Crystal record: VSiCSn (P3m1)

VSiCSn was derived from GeSiCSn (P3m1; itself made from SiC by substitution) by replacing Ge by V.

We optimised the atoms and lattice with plane-wave rev-vdW-DF2 in VASP, keeping the symmetry.

Computing times, on virtual CPUs of a shared server
Method | k-points | One run
rev-vdW-DF2 (VASP) | 12×12×2 | 15 min on 16 CPUs
One run is the wall time to compute the 12-atom cell from scratch, at fixed geometry with those k-points, plus any analysis of its bands, orbitals and charges, which differs between methods.

A machine-learned potential finds that this structure, once disturbed, distorts and gains at least 307 meV per atom. The density of states is a broadened average over interpolated bands, and can be 20% or more from the value at the Fermi level itself. The formation energy's elemental references include diamond-cubic C. The spins were started parallel, and another order may lie lower.

The crystal is trigonal (P3m1). Its primitive cell in fractional coordinates:
a, b, c = 3.163, 3.163, 22.205 Å; α, β, γ = 90°, 90°, 120°
C 0.3333 0.6667 0.3076
C 0.6667 0.3333 0.1647
C 0.6667 0.3333 0.4204
Si 0.6667 0.3333 0.3352
Si 0.3333 0.6667 0.4504
Si 0.6667 0.3333 0.6458
V 0.3333 0.6667 0.5665
V 0.3333 0.6667 0.9754
V 0.6667 0.3333 0.7537
Sn 0.3333 0.6667 0.2085
Sn 0.3333 0.6667 0.8532
Sn 0.6667 0.3333 0.0685

In rev-vdW-DF2 it is unstable against its elements.

Property | rev-vdW-DF2
Formation energy (eV/atom) | 0.561
Spin moment per atom (μB) | 0.35
Volume per atom (Å³) | 16.03
Density of states within 0.4 eV of E_F (states/eV per atom) | 0.74

It has no band gap in rev-vdW-DF2, and the states at the Fermi level are mainly V d.